Relaxed structures: BeCd3S2Te2

One point defect at a time was put into BeCd3S2Te2: Be vacancy; Cd-on-S antisite (next to 1 Be); H interstitial. The perfect cell has 32 atoms. Its lattice was held, and the atoms relaxed.

BeCd3S2Te2 (R3m), relaxed in r2SCAN:
{"group": "R3m", "cell": {"a": 4.23, "c": 41.777}, "sites": [["Be", "3a", 0, 0, 0.2549], ["Cd", "3a", 0, 0, 0.5021], ["Cd", "3a", 0, 0, 0.7552], ["Cd", "3a", 0, 0, 0.9907], ["S", "3a", 0, 0, 0.3044], ["S", "3a", 0, 0, 0.8153], ["Te", "3a", 0, 0, 0.0579], ["Te", "3a", 0, 0, 0.5695]]}

A neutral Be vacancy in BeCd3S2Te2 (R3m), 32-atom cell, spin-polarized, relaxed in PBEsol (doubtful):
{"group": "R3m", "cell": {"a": 8.374, "c": 41.387}, "sites": [["Be", "9b", 0.002, 0.501, 0.7442], ["Cd", "3a", 0, 0, 0.0104], ["Cd", "3a", 0, 0, 0.2459], ["Cd", "3a", 0, 0, 0.4969], ["Cd", "9b", 0.0008, 0.5004, 0.2435], ["Cd", "9b", 0.1691, 0.3382, 0.8307], ["Cd", "9b", 0.1754, 0.3509, 0.3445], ["S", "3a", 0, 0, 0.1863], ["S", "3a", 0, 0, 0.7008], ["S", "9b", 0.1669, 0.3338, 0.5171], ["S", "9b", 0.1678, 0.3356, 0.0278], ["Te", "3a", 0, 0, 0.4294], ["Te", "3a", 0, 0, 0.9419], ["Te", "9b", 0.1683, 0.3366, 0.2761], ["Te", "9b", 0.1752, 0.3504, 0.7639]]}

A neutral Cd-on-S antisite (next to 1 Be) in BeCd3S2Te2 (R3m), 32-atom cell, relaxed in r2SCAN (doubtful: the result may have an error that comes from the set-up or the analysis):
{"group": "R3m", "cell": {"a": 8.46, "c": 41.777}, "sites": [["Be", "3a", 0, 0, 0.7575], ["Be", "9b", 0.1702, 0.3404, 0.0779], ["Cd", "3a", 0, 0, 0.009], ["Cd", "3a", 0, 0, 0.241], ["Cd", "3a", 0, 0, 0.4986], ["Cd", "3a", 0, 0, 0.6964], ["Cd", "9b", 0.0005, 0.5003, 0.2451], ["Cd", "9b", 0.0031, 0.5015, 0.4986], ["Cd", "9b", 0.016, 0.508, 0.0077], ["S", "3a", 0, 0, 0.1813], ["S", "9b", 0.0001, 0.5001, 0.1847], ["S", "9b", 0.0011, 0.5006, 0.6956], ["Te", "3a", 0, 0, 0.4308], ["Te", "3a", 0, 0, 0.9421], ["Te", "9b", 0.0002, 0.5001, 0.4306], ["Te", "9b", 0.007, 0.5035, 0.9408]]}

A neutral Cd-on-S antisite (next to 1 Be) in BeCd3S2Te2 (R3m), 32-atom cell, relaxed in PBEsol (doubtful: the result may have an error that comes from the set-up or the analysis):
{"group": "R3m", "cell": {"a": 8.374, "c": 41.387}, "sites": [["Be", "3a", 0, 0, 0.7569], ["Be", "9b", 0.1695, 0.3391, 0.0785], ["Cd", "3a", 0, 0, 0.0089], ["Cd", "3a", 0, 0, 0.2405], ["Cd", "3a", 0, 0, 0.4985], ["Cd", "3a", 0, 0, 0.6966], ["Cd", "9b", 0.0013, 0.5006, 0.2451], ["Cd", "9b", 0.0039, 0.5019, 0.4985], ["Cd", "9b", 0.0182, 0.5091, 0.0078], ["S", "3a", 0, 0, 0.1809], ["S", "9b", 0.0003, 0.5002, 0.1847], ["S", "9b", 0.0017, 0.5009, 0.6957], ["Te", "3a", 0, 0, 0.4307], ["Te", "3a", 0, 0, 0.9421], ["Te", "9b", 0.0082, 0.5041, 0.941], ["Te", "9b", 0.167, 0.3339, 0.7638]]}

A neutral H interstitial in BeCd3S2Te2 (R3m), 32-atom cell, relaxed in r2SCAN:
33
Lattice="-4.2298 7.3262 0 -8.4596 0 0 0 4.8842 13.9256" pbc="T T T"
Cd -2.145 3.702 0.37
Cd -8.479 7.372 0.427
Cd -4.269 7.365 0.423
Cd -6.383 3.734 0.518
S -6.358 1.271 1.204
S -2.139 1.271 1.22
S -8.528 4.928 1.243
S -4.251 4.94 1.236
Be -6.354 1.273 3.275
Be -2.139 1.268 3.288
Be -8.511 4.927 3.3
Be -4.259 4.942 3.303
Te -8.472 2.48 4.052
Te -4.245 2.497 4.071
Te -10.601 6.163 4.057
Te -6.391 6.152 4.069
Cd -8.398 2.477 6.862
Cd -4.212 2.494 6.895
Cd -10.525 6.17 6.856
Cd -6.373 6.156 6.889
S -4.217 7.346 7.647
S -6.32 3.717 7.74
S -2.055 3.714 7.668
S -8.463 7.403 7.782
Cd -1.656 3.775 10.107
Cd -4.352 6.869 10.083
Cd -6.28 3.649 10.249
Cd -8.777 7.573 10.277
H -5.809 7.235 11.185
Te -8.247 5.141 11.543
Te -11.036 8.552 11.507
Te -4.002 4.529 11.564
Te -6.669 8.872 11.631

A neutral H interstitial in BeCd3S2Te2 (R3m), 32-atom cell, relaxed in PBEsol:
33
Lattice="-4.187 7.2522 0 -8.3741 0 0 0 4.8348 13.7955" pbc="T T T"
Cd -2.12 3.663 0.364
Cd -8.396 7.297 0.423
Cd -4.228 7.285 0.418
Cd -6.316 3.695 0.499
S -6.295 1.258 1.189
S -2.117 1.257 1.207
S -8.438 4.876 1.228
S -4.207 4.886 1.224
Be -6.287 1.261 3.256
Be -2.115 1.255 3.271
Be -8.421 4.875 3.282
Be -4.217 4.892 3.287
Te -8.384 2.453 4.009
Te -4.2 2.472 4.031
Te -10.493 6.101 4.013
Te -6.327 6.09 4.029
Cd -8.309 2.449 6.796
Cd -4.166 2.466 6.831
Cd -10.418 6.109 6.79
Cd -6.312 6.098 6.828
S -2.029 3.677 7.59
S -4.174 7.27 7.575
S -6.253 3.682 7.66
S -8.382 7.33 7.714
Cd -1.59 3.739 10.005
Cd -4.329 6.782 9.988
Cd -6.2 3.625 10.146
Cd -8.729 7.525 10.185
H -5.783 7.11 11.092
Te -8.136 5.124 11.438
Te -2.601 8.487 11.405
Te -3.93 4.457 11.46
Te -6.608 8.791 11.511
